Relaxed structures: Na2Li2RuO4

In Na2Li2RuO4, one Li atom in 6 was replaced by Mg, Zn or Pt. All runs used one cell of 27 atoms, in which the atoms and the lattice relaxed.

Na2Li2RuO4 (C2/m), spin-polarized, not the ground state, relaxed in r2SCAN:
{"group": "C2/m", "cell": {"a": 10.625, "b": 3.176, "c": 7.533, "beta": 128.17}, "sites": [["Li", "4i", 0.1539, 0.5, 0.3747], ["Na", "4i", 0.1728, 0, 0.7905], ["O", "4i", 0.0616, 0.5, 0.8894], ["O", "4i", 0.2126, 0, 0.2987], ["Ru", "2a", 0, 0, 0]]}

Na2Li2RuO4 (C2/m), spin-polarized, not the ground state, relaxed in PBEsol:
{"group": "C2/m", "cell": {"a": 10.623, "b": 3.177, "c": 7.518, "beta": 128.14}, "sites": [["Li", "4i", 0.1531, 0.5, 0.3734], ["Na", "4i", 0.1725, 0, 0.7903], ["O", "4i", 0.0614, 0.5, 0.8911], ["O", "4i", 0.2123, 0, 0.2985], ["Ru", "2a", 0, 0, 0]]}

Mg substituting for Li in Na2Li2RuO4 (C2/m), 1 in 6, spin-polarized, not the ground state, relaxed in r2SCAN:
27
Lattice="5.3228 -4.7797 -0.012 5.3228 4.7797 -0.012 -4.6439 0 6.0342" pbc="T T T"
Ru 5.336 -1.613 0.032
Ru 5.336 1.613 0.032
O 4.157 -3.178 0.641
O 4.164 0 0.648
O 4.157 3.178 0.641
Na 2.507 -1.59 1.224
Na 7.841 0 1.239
Na 2.507 1.59 1.224
O 6.216 -1.587 1.8
O 0.897 0 1.849
O 6.216 1.587 1.8
Li 5.19 -3.121 2.194
Li 5.22 0 2.246
Li 5.19 3.121 2.194
Li 0.771 -3.196 3.78
Mg 0.794 0 3.757
Li 0.771 3.196 3.78
O -0.211 -1.591 4.189
O 5.117 0 4.202
O -0.211 1.591 4.189
Na 3.528 -1.616 4.783
Na -1.89 0 4.803
Na 3.528 1.616 4.783
O 1.893 0 5.345
O 1.832 -3.185 5.371
O 1.832 3.185 5.371
Ru 5.98 0 5.992

Mg substituting for Li in Na2Li2RuO4 (C2/m), 1 in 6, spin-polarized, not the ground state, relaxed in PBEsol:
27
Lattice="5.3215 -4.7802 -0.0113 5.3215 4.7802 -0.0113 -4.642 0 6.0234" pbc="T T T"
Ru 5.342 -1.609 0.039
Ru 5.342 1.609 0.039
O 4.171 -3.176 0.624
O 4.174 0 0.624
O 4.171 3.176 0.624
Na 2.51 -1.59 1.225
Na 7.848 0 1.247
Na 2.51 1.59 1.225
O 6.221 -1.583 1.804
O 0.888 0 1.837
O 6.221 1.583 1.804
Li 5.191 -3.118 2.184
Li 5.22 0 2.236
Li 5.191 3.118 2.184
Li 0.769 -3.194 3.782
Mg 0.787 0 3.757
Li 0.769 3.194 3.782
O -0.213 -1.598 4.184
O 5.115 0 4.196
O -0.213 1.598 4.184
Na 3.523 -1.617 4.77
Na -1.892 0 4.786
Na 3.523 1.617 4.77
O 1.815 -3.189 5.374
O 1.88 0 5.35
O 1.815 3.189 5.374
Ru 5.977 0 5.98

Zn substituting for Li in Na2Li2RuO4 (C2/m), 1 in 6, spin-polarized, not the ground state, relaxed in r2SCAN:
27
Lattice="5.3147 -4.7774 -0.048 5.3147 4.7774 -0.048 -4.6769 0 6.057" pbc="T T T"
Ru 5.319 -1.615 -0.001
Ru 5.319 1.615 -0.001
O 4.145 -3.178 0.608
O 4.154 0 0.619
O 4.145 3.178 0.608
Na 2.515 -1.592 1.229
Na 7.834 0 1.197
Na 2.515 1.592 1.229
O 6.202 -1.588 1.763
O 0.94 0 1.825
O 6.202 1.588 1.763
Li 5.194 -3.139 2.157
Li 5.208 0 2.203
Li 5.194 3.139 2.157
Zn 0.791 0 3.724
Li 0.735 -3.193 3.77
Li 0.735 3.193 3.77
O 5.061 0 4.148
O -0.267 -1.601 4.185
O -0.267 1.601 4.185
Na 3.454 -1.609 4.726
Na 3.454 1.609 4.726
Na -1.912 0 4.808
O 1.852 0 5.349
O 1.784 -3.184 5.359
O 1.784 3.184 5.359
Ru 5.92 0 5.933

Zn substituting for Li in Na2Li2RuO4 (C2/m), 1 in 6, spin-polarized, not the ground state, relaxed in PBEsol:
27
Lattice="5.3126 -4.7787 -0.0484 5.3126 4.7787 -0.0484 -4.6757 0 6.0473" pbc="T T T"
Ru 5.321 -1.611 0.002
Ru 5.321 1.611 0.002
O 4.158 -3.179 0.593
O 4.164 0 0.597
O 4.158 3.179 0.593
Na 2.519 -1.594 1.231
Na 7.837 0 1.197
Na 2.519 1.594 1.231
O 6.205 -1.583 1.765
O 0.94 0 1.811
O 6.205 1.583 1.765
Li 5.2 -3.137 2.144
Li 5.2 3.137 2.144
Li 5.207 0 2.19
Zn 0.769 0 3.719
Li 0.735 -3.192 3.773
Li 0.735 3.192 3.773
O 5.059 0 4.143
O -0.269 -1.607 4.182
O -0.269 1.607 4.182
Na 3.444 -1.609 4.713
Na 3.444 1.609 4.713
Na -1.915 0 4.798
O 1.833 0 5.345
O 1.767 -3.188 5.366
O 1.767 3.188 5.366
Ru 5.914 0 5.921

Pt substituting for Li in Na2Li2RuO4 (C2/m), 1 in 6, spin-polarized, not the ground state, relaxed in PBEsol:
27
Lattice="5.4416 -4.7155 0.0154 5.4416 4.7155 0.0154 -4.7184 0 6.0065" pbc="T T T"
Ru 5.374 -1.629 0.018
Ru 5.374 1.629 0.018
O 4.287 0 0.6
O 4.219 -3.192 0.704
O 4.219 3.192 0.704
Na 2.562 -1.61 1.29
Na 7.917 0 1.336
Na 2.562 1.61 1.29
O 0.921 0 1.675
O 6.244 -1.579 1.786
O 6.244 1.579 1.786
Li 5.303 -3.162 2.324
Li 5.211 0 2.292
Li 5.303 3.162 2.324
Pt 1.578 0 3.511
Li 0.87 -3.103 3.744
Li 0.87 3.103 3.744
O -0.275 -1.671 4.324
O 5.345 0 4.26
O -0.275 1.671 4.324
Na 3.6 -1.531 4.743
Na 3.6 1.531 4.743
Na -1.795 0 4.752
O 1.885 -3.158 5.371
O 1.885 3.158 5.371
O 1.851 0 5.478
Ru 6.151 0 6.007
